Relaxed structures: PbSn3O4

Sheets with different numbers of (001) layers were taken from layered PbSn3O4, stacked as in the bulk. Indices refer to the conventional cell of the ordered crystal (Pmm2). On the tetragonal axes of the simpler crystal in which Sn and Pb aren't told apart, (001) is of the type {001}. Each sheet stands free in vacuum, and its atoms and in-plane lattice relaxed.

PbSn3O4 (Pmm2), relaxed in PBE+D3(BJ):
{"group": "Pmm2", "cell": {"a": 3.893, "b": 7.732, "c": 4.833}, "sites": [["O", "1c", 0.5, 0, 0.9997], ["O", "1d", 0.5, 0.5, 0.9888], ["O", "2g", 0, 0.2407, 0.9909], ["Pb", "1b", 0, 0.5, 0.263], ["Sn", "1a", 0, 0, 0.2354], ["Sn", "2h", 0.5, 0.2479, 0.7657]]}

A sheet of PbSn3O4 (Pmm2), 2 layers, relaxed in PBE+D3(BJ):
16
Lattice="7.573 0 0 0 3.9558 0 0 0 20.2367" pbc="T T F"
Pb 3.787 0 6.474
Sn 0 0 6.605
O 0 1.978 7.699
O 3.787 1.978 7.704
O 1.836 0 7.793
O 5.737 0 7.793
Sn 1.878 1.978 8.9
Sn 5.695 1.978 8.9
Pb 3.787 0 11.401
Sn 0 0 11.497
O 0 1.978 12.544
O 1.815 0 12.701
O 5.758 0 12.701
O 3.787 1.978 12.672
Sn 1.87 1.978 13.809
Sn 5.703 1.978 13.809
